SnSi2CGe2 (I-4m2)

The starting structure is that of SiGe (F-43m), with 1/3 of the Ge replaced by C and 1/3 of the Si replaced by Sn in one ordered arrangement.

How was it computed?
PBEsol: plane-wave DFT (GPAW), gave the structure
PET-OMAD-S: machine-learned potential, relaxed for itself

Computing times, on virtual CPUs of a shared server
Method | k-points | One run
PBEsol (GPAW) | 10×10×10 | 5.4 min on 2 CPUs
r2SCAN (VASP) | 10×10×10 | not given
PET-OMAD-S | n/a | under 1 s on 1 CPU
One run is the wall time to compute the 6-atom cell from scratch, at fixed geometry with those k-points, plus any analysis of its bands, orbitals and charges, which differs between methods.

The density of states is a broadened average over interpolated bands, and can be 20% or more from the value at the Fermi level itself. PBEsol: This metal's shear constants change too much with the k-mesh or smearing to give. The formation energy's elemental references include diamond-cubic C.

Where are the atoms?
The crystal is tetragonal (I-4m2). Its primitive cell in extended XYZ format, in Å:
6
Lattice="0 -3.6941 0 -3.6941 0 0 1.8471 -1.8471 -8.3225" pbc="T T T"
C -1.847 -3.694 -4.161
Si 0 -3.694 -5.093
Si -1.847 -1.847 -3.229
Ge 0 -1.847 -6.548
Ge 0 -1.847 -1.774
Sn 0 0 0

What is known of its stability?
At 0 K, PET-OMAD-S finds no imaginary vibration in a supercell of 24 atoms. In PBEsol it is unstable against its elements.

What does the calculation predict?
Formation energy (eV/atom): PBEsol gives 0.412, PET-OMAD-S gives 0.357
Volume per atom (Å³): PBEsol gives 18.93, PET-OMAD-S gives 18.81
Bulk modulus (GPa): PET-OMAD-S gives 90
Density of states at E_F (states/eV per atom): PBEsol gives 0.32
Highest phonon at Γ (cm⁻¹): PBEsol gives 508, PET-OMAD-S gives 532

It has no band gap in PBEsol. With 13×13×13 k-points in place of 10×10×10, PBEsol gives a density of states at E_F of 0.37 states/eV per atom.